Computed properties of Co2PtPd (Pmmm)

The starting structure is that of CoPt (P4/mmm), with half of the Pt replaced by Pd in one ordered arrangement.

The geometry is from PBE (VASP, 450 eV cutoff) under symmetry constraints. Values from the machine-learned potential SevenNet-0 follow a separate relaxation.

Computing times, on virtual CPUs of a shared server
Method | k-points | One run
PBE (VASP) | 13×9×7 | 2.8 min on 1 CPU
SevenNet-0 | n/a | under 1 s on 1 CPU
One run is the wall time to compute the 4-atom cell from scratch, at fixed geometry with those k-points, plus any analysis of its bands, orbitals and charges, which differs between methods.

The density of states is a broadened average over interpolated bands, and can be 20% or more from the value at the Fermi level itself. The Fermi velocity is from interpolated bands, which at times puts it 10 to 20% too low. Bulk Co2PtPd was computed with parallel spins. At its relaxed geometry under PBE, the lower of two antiparallel starts ends about 55 meV per magnetic atom higher, and no other order was tried.

Spin moment per atom (μB): PBE gives 1.13
Volume per atom (Å³): PBE gives 13.40, SevenNet-0 gives 13.48
Bulk modulus (GPa): PBE gives 196, SevenNet-0 gives 190
Density of states at E_F (states/eV per atom): PBE gives 1.20
Shear modulus (GPa): PBE gives 95, SevenNet-0 gives 63
Debye temperature from elasticity (K): PBE gives 378, SevenNet-0 gives 312
Highest phonon at Γ (cm⁻¹): PBE gives 216, SevenNet-0 gives 180
Mean Fermi velocity (10⁵ m/s): PBE gives 2.9

It has no band gap in PBE, and the states at the Fermi level are mainly Co d.

At 0 K, PBE finds no imaginary vibration at the zone centre.

data_Co2PtPd
_symmetry_space_group_name_H-M 'Pmmm'
_symmetry_Int_Tables_number 47
_cell_length_a 2.678
_cell_length_b 3.732
_cell_length_c 5.364
_cell_angle_alpha 90
_cell_angle_beta 90
_cell_angle_gamma 90
loop_
_atom_site_label
_atom_site_fract_x
_atom_site_fract_y
_atom_site_fract_z
Co1 0 0 0.2538
Pd1 0.5 0.5 0
Pt1 0.5 0.5 0.5